Relaxed structures: MgMnRh2

In MgMnRh2, one Mn atom in 8 was replaced by Cr or Fe. All runs used one cell of 32 atoms, in which the atoms and the lattice relaxed.

Cr substituting for Mn in MgMnRh2 (P4/mmm), 1 in 8, spin-polarized, relaxed in PBEsol:
{"group": "I4/mmm", "cell": {"a": 8.572, "c": 11.948}, "sites": [["Cr", "2a", 0, 0, 0], ["Mg", "8f", 0.25, 0.25, 0.25], ["Mg", "8h", 0.2499, 0.2499, 0.5], ["Mn", "2b", 0, 0, 0.5], ["Mn", "4c", 0, 0.5, 0], ["Mn", "4d", 0, 0.5, 0.25], ["Mn", "4e", 0, 0, 0.2503], ["Rh", "16n", 0, 0.2489, 0.1247], ["Rh", "16n", 0, 0.2494, 0.3752]]}

Cr substituting for Mn in MgMnRh2 (P4/mmm), 1 in 8, spin-polarized, relaxed in r2SCAN:
{"group": "I4/mmm", "cell": {"a": 8.653, "c": 12.117}, "sites": [["Cr", "2a", 0, 0, 0], ["Mg", "8f", 0.25, 0.25, 0.25], ["Mg", "8h", 0.2499, 0.2499, 0], ["Mn", "2b", 0, 0, 0.5], ["Mn", "4c", 0, 0.5, 0], ["Mn", "4d", 0, 0.5, 0.25], ["Mn", "4e", 0, 0, 0.2498], ["Rh", "16n", 0, 0.2488, 0.1247], ["Rh", "16n", 0, 0.2492, 0.3754]]}

Fe substituting for Mn in MgMnRh2 (P4/mmm), 1 in 8, spin-polarized, relaxed in PBEsol:
{"group": "I4/mmm", "cell": {"a": 8.556, "c": 11.955}, "sites": [["Fe", "2a", 0, 0, 0], ["Mg", "8f", 0.25, 0.25, 0.25], ["Mg", "8h", 0.2497, 0.2497, 0.5], ["Mn", "2b", 0, 0, 0.5], ["Mn", "4c", 0, 0.5, 0], ["Mn", "4d", 0, 0.5, 0.25], ["Mn", "4e", 0, 0, 0.25], ["Rh", "16n", 0, 0.2488, 0.1245], ["Rh", "16n", 0, 0.2505, 0.3748]]}

Fe substituting for Mn in MgMnRh2 (P4/mmm), 1 in 8, spin-polarized, relaxed in r2SCAN:
{"group": "I4/mmm", "cell": {"a": 8.64, "c": 12.126}, "sites": [["Fe", "2a", 0, 0, 0], ["Mg", "8f", 0.25, 0.25, 0.25], ["Mg", "8h", 0.2494, 0.2494, 0.5], ["Mn", "2b", 0, 0, 0.5], ["Mn", "4c", 0, 0.5, 0], ["Mn", "4d", 0, 0.5, 0.25], ["Mn", "4e", 0, 0, 0.2513], ["Rh", "16n", 0, 0.2466, 0.1237], ["Rh", "16n", 0, 0.2508, 0.3747]]}
